Computed properties of SrCaNi2Sn2Ge4 (Amm2)

SrCaNi2Sn2Ge4 was derived from SrNiSnGe2 (I4mm) by making a 1 + 1 superlattice of Sr and Ca (110) planes (on the ordered crystal's own axes).

How was it computed?
VASP relaxed the cell in r2SCAN, with PBE PAW potentials (Ca_sv, Ni, Ge_d, Sr_sv, Sn_d), a 500 eV cutoff, Gaussian smearing of 0.1 eV. A copy was also relaxed with PBEsol (VASP) and the machine-learned potential PET-OMat-S.

Computing times, on virtual CPUs of a shared Intel Xeon server
Method | k-points | One run
r2SCAN (VASP) | 6×6×5 | not given
r2SCAN (GPAW) | 6×6×5 | 4.6 min on 8 CPUs
PBEsol (VASP) | 6×6×5 | not given
SCAN (VASP) | 6×6×5 | not given
PET-OMat-S | n/a | under 1 s on 1 CPU
One run is the wall time to compute the 10-atom cell from scratch, at fixed geometry with those k-points, plus any analysis of its bands, orbitals and charges, which differs between methods.

The properties listed below are for a state with no moment on Ni. The density of states is a broadened average over interpolated bands, and can be 20% or more from the value at the Fermi level itself.

Where are the atoms?
{"space_group": "Amm2 (No. 38)", "abc_angstrom": [6.33, 6.344, 10.202], "angles": [90, 90, 90], "sites": [["Ni", "2a", 0, 0, 0.3427], ["Ni", "2b", 0.5, 0, 0.8447], ["Ge", "8f", 0.2473, 0.2524, 0.2594], ["Ca", "2a", 0, 0, 0.0048], ["Sr", "2b", 0.5, 0, 0.4994], ["Sn", "2a", 0, 0, 0.5881], ["Sn", "2b", 0.5, 0, 0.0908]]}

What does the calculation predict?
Formation energy (eV/atom): r2SCAN gives −0.396, PBEsol gives −0.456, PET-OMat-S gives −0.398
Volume per atom (Å³): r2SCAN gives 20.49, PBEsol gives 20.08, PET-OMat-S gives 20.98
Bulk modulus (GPa): PET-OMat-S gives 69
Density of states within 0.4 eV of E_F (states/eV per atom): r2SCAN gives 0.35, PBEsol gives 0.36

It has no band gap in r2SCAN.

What is known of its stability?
At 0 K, PET-OMat-S finds no imaginary vibration in a supercell of 80 atoms.